Relaxed structures from a DFT study of interstitial N in C (Fd-3m)

They can include metastable forms and reference structures, such as a clean host or a free molecule. Learned potentials proposed many of the starting structures, and made any amorphous part.

A periodic cell (C128N, charge -3), relaxed in HSE06:
129
Lattice="7.1195 -7.1195 0 7.1195 0 7.1195 0 -7.1195 7.1195" pbc="T T T"
C 6.684 -5.786 1.345
C 4.896 -3.997 1.347
C 3.126 -2.224 1.337
C 1.338 -0.437 1.337
C 7.564 -8.454 2.226
C 5.786 -6.677 2.228
C 4.002 -4.893 2.229
C 2.224 -3.114 2.225
C 6.673 -7.564 3.115
C 4.895 -5.785 3.116
C 8.442 -5.785 3.106
C 3.116 -4.006 3.116
C 6.676 -4.006 3.116
C 1.338 -2.224 3.125
C 4.897 -2.239 3.107
C 3.072 -0.492 3.069
C 7.567 -10.232 3.991
C 5.786 -8.451 4.003
C 9.342 -8.456 3.993
C 4.005 -6.674 4.006
C 7.558 -6.678 4.002
C 2.227 -4.894 4.003
C 5.783 -4.896 4.006
C 4.002 -3.12 4.003
C 6.684 -9.333 4.895
C 4.896 -7.563 4.896
C 8.441 -7.574 4.895
C 3.117 -5.785 4.896
C 6.673 -5.785 4.894
C 10.033 -5.783 4.898
C 1.345 -3.999 4.894
C 4.896 -4.007 4.895
C 8.441 -3.995 4.896
C 3.109 -2.236 4.894
C 6.686 -2.237 4.896
C 4.903 -0.621 4.887
C 7.6 -12.013 5.788
C 5.789 -10.19 5.79
C 9.344 -10.235 5.779
C 4.002 -8.45 5.787
C 7.563 -8.455 5.779
C 11.124 -8.496 5.785
C 2.228 -6.677 5.787
C 5.783 -6.674 5.784
C 9.292 -6.677 5.788
C 4.005 -4.896 5.785
C 7.557 -4.892 5.788
C 5.786 -3.119 5.787
C 6.677 -11.123 6.676
C 4.896 -9.332 6.683
C 8.457 -9.344 6.673
C 3.116 -7.564 6.674
C 6.676 -7.564 6.674
C 10.238 -7.561 6.67
C 1.345 -5.786 6.682
C 4.896 -5.786 6.673
C 8.441 -5.784 6.685
C 3.116 -4.005 6.675
C 6.674 -4.005 6.675
C 10.185 -3.951 6.729
C 4.898 -2.234 6.683
C 8.456 -2.225 6.667
C 6.73 -0.497 6.727
C 12.019 -5.776 6.837
C 7.567 -13.81 7.567
C 5.789 -12.01 7.607
C 9.344 -12.02 7.565
C 3.992 -10.23 7.57
C 7.564 -10.236 7.564
C 11.131 -10.235 7.564
C 2.224 -8.455 7.566
C 5.78 -8.454 7.564
C 9.349 -8.451 7.561
C 12.922 -8.455 7.566
C 4.002 -6.677 7.56
C 7.564 -6.668 7.565
C 11.124 -6.675 7.601
C 5.786 -4.893 7.561
C 9.341 -4.88 7.567
C 7.564 -3.115 7.565
C 4.897 -7.574 8.441
C 3.109 -5.786 8.444
C 6.685 -5.785 8.443
C 4.898 -3.997 8.445
C 8.457 -11.126 8.456
C 6.676 -9.345 8.455
C 10.239 -9.345 8.455
C 8.457 -7.563 8.454
C 12.017 -7.572 8.463
C 10.229 -5.783 8.464
C 8.456 -4.014 8.455
C 6.668 -2.225 8.456
C 9.342 -13.807 9.344
C 7.563 -12.021 9.344
C 11.124 -12.014 9.303
C 5.78 -10.236 9.345
C 9.349 -10.239 9.349
C 12.921 -10.234 9.345
C 3.995 -8.458 9.342
C 7.564 -8.454 9.346
C 11.13 -8.454 9.344
C 5.79 -6.68 9.297
C 9.344 -6.669 9.345
C 7.566 -4.88 9.343
C 4.903 -5.794 10.055
C 10.238 -11.13 10.239
C 8.457 -9.346 10.237
C 12.017 -9.336 10.228
C 6.677 -7.567 10.233
C 10.236 -7.565 10.234
C 8.464 -5.784 10.228
C 6.729 -3.954 10.185
C 9.293 -12.011 11.123
C 7.563 -10.235 11.132
C 11.124 -10.196 11.125
C 5.791 -8.502 11.12
C 9.345 -8.454 11.13
C 7.6 -6.678 11.123
C 11.179 -13.739 11.177
C 12.82 -12.097 11.201
N 11.972 -12.909 12.002
C 12.021 -10.956 12.024
C 10.229 -9.335 12.016
C 8.465 -7.572 12.015
C 6.824 -5.786 12.015
C 12.815 -13.714 12.818
C 11.182 -12.081 12.836
C 9.341 -10.232 12.919
C 7.567 -8.457 12.92

A periodic cell (C128N, charge +1), relaxed in DD-RSH-CAM:
129
Lattice="7.1195 -7.1195 0 7.1195 0 7.1195 0 -7.1195 7.1195" pbc="T T T"
N 6.906 -6.674 0.444
C 4.854 -3.976 1.336
C 3.154 -2.249 1.336
C 1.533 -0.513 1.348
C 6.455 -5.726 1.353
C 7.579 -8.431 2.187
C 3.977 -4.887 2.23
C 2.226 -3.115 2.223
C 5.698 -6.663 2.263
C 6.676 -7.543 3.088
C 4.857 -5.78 3.136
C 8.457 -5.799 3.093
C 3.106 -4.001 3.12
C 6.668 -4.011 3.103
C 1.337 -2.219 3.104
C 4.904 -2.228 3.119
C 3.145 -0.449 3.125
C 7.567 -10.234 4.004
C 5.793 -8.453 3.989
C 9.343 -8.452 3.998
C 4 -6.676 4.008
C 7.564 -6.674 3.989
C 2.224 -4.896 4.011
C 5.779 -4.896 4.001
C 4.003 -3.114 4.004
C 6.68 -9.345 4.888
C 4.913 -7.564 4.883
C 8.451 -7.565 4.884
C 3.145 -5.779 4.884
C 6.68 -5.782 4.884
C 10.219 -5.784 4.883
C 1.337 -4.01 4.905
C 4.905 -4.001 4.89
C 8.451 -4.003 4.887
C 3.106 -2.228 4.889
C 6.668 -2.218 4.906
C 4.856 -0.449 4.872
C 7.579 -12.037 5.822
C 5.792 -10.241 5.782
C 9.345 -10.233 5.786
C 4.039 -8.464 5.772
C 7.565 -8.456 5.778
C 11.096 -8.461 5.779
C 2.31 -6.684 5.758
C 5.798 -6.675 5.777
C 9.33 -6.674 5.777
C 4.028 -4.888 5.782
C 7.563 -4.892 5.778
C 5.778 -3.116 5.787
C 6.671 -11.132 6.691
C 4.912 -9.351 6.672
C 8.452 -9.346 6.672
C 3.182 -7.581 6.662
C 6.683 -7.565 6.67
C 10.212 -7.567 6.67
C 4.92 -5.781 6.67
C 8.449 -5.783 6.67
C 11.955 -5.772 6.663
C 1.534 -5.716 6.661
C 3.154 -3.98 6.673
C 6.68 -4.001 6.671
C 10.221 -3.999 6.672
C 4.853 -2.253 6.673
C 8.464 -2.221 6.687
C 6.455 -0.502 6.656
C 5.689 -11.956 7.567
C 9.447 -11.959 7.575
C 4.003 -10.233 7.561
C 7.564 -10.237 7.564
C 11.122 -10.234 7.567
C 2.328 -8.509 7.553
C 5.798 -8.458 7.562
C 9.331 -8.457 7.565
C 12.808 -8.511 7.561
C 1.042 -6.674 7.564
C 4.047 -6.674 7.564
C 7.564 -6.674 7.564
C 11.083 -6.674 7.564
C 5.798 -4.89 7.566
C 9.331 -4.891 7.563
C 7.564 -3.111 7.564
C 8.464 -11.127 8.441
C 6.671 -2.216 8.436
C 6.68 -9.347 8.457
C 10.221 -9.349 8.457
C 4.92 -7.567 8.458
C 8.449 -7.565 8.458
C 11.955 -7.576 8.465
C 3.182 -5.767 8.466
C 6.683 -5.782 8.458
C 10.212 -5.781 8.458
C 4.912 -3.997 8.456
C 8.452 -4.002 8.456
C 7.554 -12.036 9.309
C 5.778 -10.232 9.341
C 9.338 -10.238 9.349
C 12.912 -10.226 9.347
C 4.028 -8.46 9.346
C 7.563 -8.456 9.35
C 9.43 -13.784 9.37
C 11.158 -12.003 9.356
C 11.095 -8.46 9.354
C 5.798 -6.673 9.351
C 9.33 -6.674 9.351
C 7.565 -4.892 9.35
C 10.24 -11.124 10.233
C 8.451 -9.345 10.241
C 12.014 -9.342 10.231
C 6.68 -7.566 10.244
C 10.219 -7.564 10.245
C 4.913 -5.784 10.245
C 8.451 -5.783 10.244
C 6.68 -4.003 10.24
C 11.12 -13.792 11.119
C 9.337 -12.012 11.11
C 12.913 -12.015 11.139
C 7.559 -10.234 11.124
C 11.126 -10.234 11.124
C 5.779 -8.452 11.127
C 9.337 -8.455 11.137
C 7.564 -6.674 11.139
C 12.014 -11.126 12.016
C 10.24 -9.344 12.015
C 8.457 -7.549 12.035
C 6.676 -5.805 12.04
C 12.817 -13.805 12.865
C 11.094 -12.007 12.893
C 9.338 -10.23 12.898
C 7.553 -8.431 12.938

A periodic cell (C128N, atomic moments summing to 0.6 μB), relaxed in DD-RSH-CAM:
129
Lattice="7.1195 -7.1195 0 7.1195 0 7.1195 0 -7.1195 7.1195" pbc="T T T"
N 6.911 -6.674 0.444
C 4.856 -3.981 1.333
C 3.156 -2.248 1.334
C 6.445 -5.759 1.359
C 1.554 -0.49 1.378
C 7.589 -8.419 2.189
C 3.978 -4.889 2.23
C 2.228 -3.112 2.223
C 5.69 -6.665 2.268
C 6.673 -7.545 3.092
C 4.856 -5.785 3.137
C 8.459 -5.804 3.093
C 3.107 -4.001 3.118
C 6.671 -4.017 3.101
C 1.339 -2.215 3.105
C 4.907 -2.228 3.118
C 3.156 -0.444 3.137
C 7.571 -10.234 4.004
C 5.793 -8.454 3.992
C 9.348 -8.452 4.001
C 4.004 -6.673 4.003
C 7.563 -6.674 3.991
C 2.228 -4.896 4.007
C 5.779 -4.897 4
C 4.004 -3.114 4.004
C 6.681 -9.349 4.889
C 4.911 -7.565 4.884
C 8.451 -7.566 4.886
C 3.156 -5.785 4.871
C 6.68 -5.782 4.886
C 10.219 -5.782 4.884
C 1.339 -4.013 4.904
C 4.907 -4.001 4.891
C 8.451 -4 4.889
C 3.107 -2.228 4.891
C 6.67 -2.211 4.907
C 4.856 -0.444 4.871
C 2.318 -6.663 5.741
C 7.588 -12.049 5.819
C 5.793 -10.246 5.784
C 9.348 -10.237 5.786
C 4.035 -8.461 5.777
C 7.565 -8.459 5.779
C 11.098 -8.459 5.779
C 5.797 -6.675 5.778
C 9.329 -6.673 5.777
C 4.029 -4.888 5.778
C 7.562 -4.889 5.779
C 5.779 -3.11 5.787
C 1.553 -5.74 6.63
C 6.446 -0.47 6.649
C 6.673 -11.146 6.692
C 4.911 -9.354 6.673
C 8.451 -9.352 6.672
C 3.176 -7.575 6.663
C 6.682 -7.567 6.671
C 10.21 -7.567 6.671
C 4.92 -5.78 6.67
C 8.448 -5.781 6.671
C 11.952 -5.771 6.661
C 3.156 -3.981 6.675
C 6.68 -3.996 6.672
C 10.219 -3.994 6.673
C 4.856 -2.248 6.675
C 8.459 -2.204 6.694
C 5.69 -11.97 7.573
C 9.437 -11.971 7.553
C 4.004 -10.235 7.566
C 7.563 -10.247 7.564
C 11.123 -10.233 7.562
C 2.318 -8.497 7.575
C 5.797 -8.461 7.563
C 9.329 -8.46 7.565
C 12.809 -8.498 7.554
C 1.058 -6.673 7.565
C 4.046 -6.674 7.564
C 7.563 -6.674 7.564
C 11.082 -6.674 7.564
C 5.797 -4.888 7.565
C 9.329 -4.887 7.563
C 7.563 -3.101 7.564
C 8.459 -11.144 8.434
C 6.673 -2.202 8.435
C 6.68 -9.352 8.456
C 10.219 -9.354 8.455
C 4.92 -7.568 8.458
C 8.448 -7.567 8.457
C 11.952 -7.577 8.467
C 3.176 -5.773 8.465
C 6.683 -5.781 8.457
C 10.21 -5.781 8.457
C 4.911 -3.994 8.456
C 8.451 -3.996 8.456
C 7.543 -12.055 9.302
C 5.779 -10.238 9.341
C 9.334 -10.247 9.345
C 12.913 -10.221 9.344
C 7.562 -8.459 9.349
C 7.565 -4.889 9.349
C 9.438 -13.805 9.386
C 11.154 -12.007 9.351
C 4.029 -8.46 9.35
C 11.091 -8.462 9.352
C 5.797 -6.673 9.35
C 9.329 -6.675 9.35
C 10.239 -11.126 10.232
C 8.451 -9.349 10.239
C 12.012 -9.341 10.231
C 6.68 -7.566 10.242
C 10.219 -7.565 10.244
C 4.911 -5.783 10.244
C 8.451 -5.782 10.242
C 6.681 -3.999 10.239
C 11.123 -13.795 11.124
C 9.334 -12.013 11.11
C 12.913 -12.013 11.136
C 7.558 -10.234 11.124
C 11.124 -10.233 11.124
C 5.779 -8.451 11.127
C 9.334 -8.455 11.137
C 7.563 -6.674 11.137
C 12.012 -11.126 12.016
C 10.239 -9.342 12.016
C 8.459 -7.544 12.035
C 6.673 -5.803 12.036
C 12.809 -13.803 12.86
C 11.091 -12.005 12.895
C 9.334 -10.22 12.903
C 7.542 -8.412 12.945

A periodic cell (C128N, charge -1), relaxed in DD-RSH-CAM:
129
Lattice="7.1195 -7.1195 0 7.1195 0 7.1195 0 -7.1195 7.1195" pbc="T T T"
C 4.919 -4.012 1.341
C 3.13 -2.247 1.343
C 1.343 -0.498 1.343
C 6.642 -5.894 1.353
C 7.566 -8.488 2.237
C 5.769 -6.722 2.23
C 4.021 -4.896 2.233
C 2.235 -3.13 2.236
C 6.676 -7.599 3.129
C 4.908 -5.796 3.119
C 3.129 -4.014 3.128
C 6.741 -4.036 3.061
C 1.343 -2.248 3.13
C 4.92 -2.245 3.12
C 3.132 -0.488 3.132
C 8.452 -5.892 3.165
C 7.568 -10.246 4.024
C 5.786 -8.471 4.016
C 9.352 -8.48 4.024
C 4.014 -6.669 4.016
C 7.574 -6.723 4.035
C 2.232 -4.896 4.023
C 5.806 -4.906 3.995
C 4.016 -3.128 4.018
C 6.685 -9.344 4.907
C 4.902 -7.57 4.902
C 8.46 -7.57 4.901
C 3.12 -5.796 4.908
C 6.685 -5.796 4.897
C 10.241 -5.78 4.887
C 1.342 -4.013 4.919
C 4.903 -4.022 4.902
C 8.463 -4.011 4.885
C 3.121 -2.246 4.92
C 6.684 -2.246 4.884
C 4.902 -0.454 4.903
C 7.59 -12.022 5.82
C 5.803 -10.237 5.805
C 9.323 -10.238 5.823
C 4.014 -8.472 5.789
C 11.126 -8.46 5.797
C 7.572 -8.415 5.767
C 2.229 -6.722 5.772
C 5.786 -6.669 5.788
C 9.352 -6.665 5.782
C 3.994 -4.907 5.808
C 7.569 -4.896 5.781
C 5.784 -3.128 5.786
C 8.442 -9.257 6.641
C 1.352 -5.893 6.643
C 6.723 -11.098 6.722
C 4.907 -9.344 6.685
C 3.129 -7.598 6.676
C 6.676 -7.542 6.674
C 10.249 -7.54 6.677
C 4.896 -5.796 6.685
C 8.462 -5.777 6.675
C 12.037 -5.781 6.683
C 3.061 -4.034 6.743
C 6.676 -4.014 6.676
C 10.247 -4.01 6.676
C 4.885 -2.246 6.684
C 8.461 -2.247 6.674
C 6.673 -0.489 6.672
C 7.536 -10.021 7.535
C 7.556 -13.871 7.559
C 9.366 -12.263 7.556
C 5.818 -12.022 7.591
C 4.021 -10.246 7.57
C 11.098 -10.239 7.599
C 2.235 -8.488 7.568
C 12.898 -8.48 7.57
C 5.766 -8.416 7.574
C 9.359 -8.399 7.563
C 4.032 -6.723 7.575
C 7.567 -6.656 7.569
C 11.141 -6.664 7.571
C 5.779 -4.896 7.571
C 9.354 -4.894 7.569
C 7.566 -3.13 7.568
C 6.642 -9.257 8.442
N 8.461 -11.783 8.465
C 8.466 -10.513 8.461
C 10.283 -9.257 8.481
C 4.901 -7.569 8.46
C 12.024 -7.57 8.465
C 8.463 -7.528 8.463
C 3.163 -5.891 8.453
C 6.675 -5.777 8.462
C 10.249 -5.777 8.462
C 4.885 -4.011 8.463
C 8.462 -4.012 8.462
C 6.674 -2.248 8.462
C 11.103 -12.021 9.332
C 5.821 -10.239 9.325
C 9.363 -13.87 9.367
C 7.554 -12.264 9.369
C 12.899 -10.246 9.354
C 9.388 -10.02 9.388
C 4.023 -8.48 9.354
C 7.561 -8.399 9.362
C 11.155 -8.414 9.351
C 5.78 -6.664 9.354
C 9.354 -6.656 9.356
C 7.566 -4.894 9.356
C 10.202 -11.099 10.202
C 12.017 -9.344 10.239
C 6.676 -7.54 10.249
C 10.249 -7.543 10.248
C 4.887 -5.78 10.241
C 8.462 -5.777 10.25
C 6.676 -4.009 10.248
C 8.481 -9.257 10.283
C 11.127 -13.805 11.13
C 9.33 -12.022 11.105
C 12.904 -12.015 11.138
C 7.596 -10.239 11.1
C 11.118 -10.237 11.119
C 5.794 -8.46 11.128
C 7.568 -6.664 11.143
C 9.349 -8.415 11.157
C 12.022 -11.12 12.022
C 10.239 -9.344 12.017
C 8.464 -7.569 12.023
C 6.683 -5.78 12.037
C 12.912 -13.805 12.914
C 11.136 -12.016 12.906
C 9.352 -10.245 12.901
C 7.568 -8.48 12.899

A periodic cell (C128N, charge -3), relaxed in DD-RSH-CAM:
129
Lattice="7.1195 -7.1195 0 7.1195 0 7.1195 0 -7.1195 7.1195" pbc="T T T"
C 6.684 -5.785 1.345
C 4.897 -3.998 1.347
C 3.127 -2.224 1.337
C 1.338 -0.436 1.337
C 7.564 -8.454 2.226
C 5.785 -6.676 2.228
C 4.002 -4.893 2.229
C 2.224 -3.114 2.225
C 6.673 -7.564 3.116
C 4.895 -5.785 3.116
C 8.442 -5.785 3.107
C 3.116 -4.006 3.116
C 6.676 -4.006 3.116
C 1.337 -2.224 3.125
C 4.898 -2.239 3.107
C 3.074 -0.49 3.071
C 7.566 -10.232 3.991
C 5.786 -8.451 4.004
C 9.342 -8.456 3.993
C 4.005 -6.674 4.006
C 7.557 -6.678 4.002
C 2.227 -4.894 4.003
C 5.782 -4.896 4.006
C 4.002 -3.12 4.003
C 6.684 -9.333 4.896
C 4.896 -7.563 4.896
C 8.441 -7.574 4.895
C 3.117 -5.785 4.896
C 6.673 -5.785 4.894
C 10.035 -5.784 4.898
C 1.345 -3.999 4.894
C 4.896 -4.007 4.895
C 8.442 -3.995 4.896
C 3.11 -2.236 4.894
C 6.686 -2.238 4.895
C 4.903 -0.62 4.886
C 7.6 -12.013 5.787
C 5.788 -10.19 5.79
C 9.345 -10.236 5.779
C 4.002 -8.45 5.787
C 7.563 -8.455 5.778
C 11.125 -8.496 5.785
C 2.228 -6.677 5.787
C 5.783 -6.673 5.784
C 9.292 -6.676 5.788
C 4.005 -4.896 5.785
C 7.557 -4.892 5.788
C 5.786 -3.119 5.787
C 6.676 -11.123 6.675
C 4.897 -9.332 6.683
C 8.457 -9.344 6.673
C 3.117 -7.564 6.674
C 6.676 -7.564 6.674
C 10.238 -7.56 6.669
C 1.345 -5.786 6.681
C 4.896 -5.786 6.673
C 8.442 -5.784 6.685
C 3.117 -4.005 6.675
C 6.674 -4.006 6.674
C 10.188 -3.953 6.727
C 4.898 -2.234 6.682
C 8.456 -2.225 6.666
C 6.728 -0.495 6.725
C 12.019 -5.776 6.835
C 7.567 -13.81 7.567
C 5.788 -12.011 7.607
C 9.344 -12.021 7.565
C 3.992 -10.23 7.57
C 7.564 -10.236 7.564
C 11.132 -10.235 7.565
C 2.224 -8.455 7.566
C 5.779 -8.454 7.564
C 9.348 -8.451 7.561
C 12.922 -8.455 7.566
C 4.002 -6.677 7.56
C 7.564 -6.667 7.565
C 11.124 -6.674 7.601
C 5.786 -4.893 7.561
C 9.341 -4.88 7.567
C 7.564 -3.115 7.565
C 4.898 -7.573 8.441
C 3.11 -5.786 8.444
C 6.685 -5.785 8.443
C 4.898 -3.998 8.446
C 8.457 -11.127 8.456
C 6.676 -9.345 8.455
C 10.24 -9.345 8.455
C 8.457 -7.562 8.454
C 12.017 -7.571 8.462
C 10.229 -5.783 8.464
C 8.456 -4.014 8.456
C 6.668 -2.225 8.456
C 9.342 -13.807 9.344
C 7.563 -12.022 9.344
C 11.125 -12.015 9.303
C 5.78 -10.236 9.345
C 9.348 -10.239 9.349
C 12.922 -10.234 9.345
C 3.994 -8.458 9.342
C 7.564 -8.454 9.346
C 11.131 -8.454 9.345
C 5.79 -6.68 9.296
C 9.344 -6.669 9.345
C 7.566 -4.88 9.343
C 4.903 -5.794 10.057
C 10.239 -11.13 10.24
C 8.457 -9.346 10.237
C 12.017 -9.336 10.228
C 6.676 -7.567 10.233
C 10.237 -7.564 10.235
C 8.464 -5.784 10.229
C 6.726 -3.957 10.187
C 9.293 -12.012 11.124
C 7.564 -10.235 11.132
C 11.124 -10.196 11.126
C 5.791 -8.502 11.121
C 9.345 -8.454 11.131
C 7.6 -6.677 11.123
C 11.181 -13.736 11.18
C 12.816 -12.1 11.204
N 11.972 -12.909 12.002
C 12.021 -10.957 12.023
C 10.229 -9.335 12.016
C 8.465 -7.571 12.015
C 6.823 -5.786 12.015
C 12.812 -13.711 12.815
C 11.185 -12.084 12.833
C 9.341 -10.232 12.92
C 7.567 -8.457 12.92
